Crystal record: Cs2CrS2 (Ibam)

The starting structure is that of Cs2MnS2 (Ibam), with Mn replaced by Cr.

Method
We optimised the atoms and lattice with plane-wave PBEsol in Quantum ESPRESSO, keeping the symmetry. We then ran rSCAN (VASP) on the result. For comparison we relaxed it with the machine-learned potential PET-OMat-S.

Computing times, on virtual CPUs of a shared server
Method | k-points | One run
PBEsol (Quantum ESPRESSO) | 6×6×6 | 3.5 min on 16 CPUs
rSCAN (VASP) | 6×6×6 | not given
PET-OMat-S | n/a | under 1 s on 1 CPU
One run is the wall time to compute the 10-atom cell from scratch, at fixed geometry with those k-points, plus any analysis of its bands, orbitals and charges, which differs between methods.

The density of states is a broadened average over interpolated bands, and can be 20% or more from the value at the Fermi level itself. The formation energy's elemental references include the S8 molecule. The spins were started parallel, and another order may lie lower.

Structure
The crystal is orthorhombic (Ibam). Its primitive cell in fractional coordinates:
a, b, c = 8.395, 8.395, 8.395 Å; α, β, γ = 130.09°, 69.18°, 135.34°
S 0.596 0.6622 0.2582
S 0.404 0.3378 0.7418
S 0.904 0.1622 0.0662
S 0.096 0.8378 0.9338
Cr 0.25 0.25 0
Cr 0.75 0.75 0
Cs 0.351 0.8405 0.1916
Cs 0.649 0.1595 0.8084
Cs 0.149 0.3405 0.4895
Cs 0.851 0.6595 0.5105

Properties
Property | Method and value
Formation energy (eV/atom) | PBEsol gives −0.860, PET-OMat-S gives −0.856
Bulk modulus (GPa) | PET-OMat-S gives 18
Density of states within 0.4 eV of E_F (states/eV per atom) | PBEsol gives 0.46, rSCAN gives 0.37

Stability
At 0 K, PET-OMat-S finds no imaginary vibration in a supercell of 80 atoms.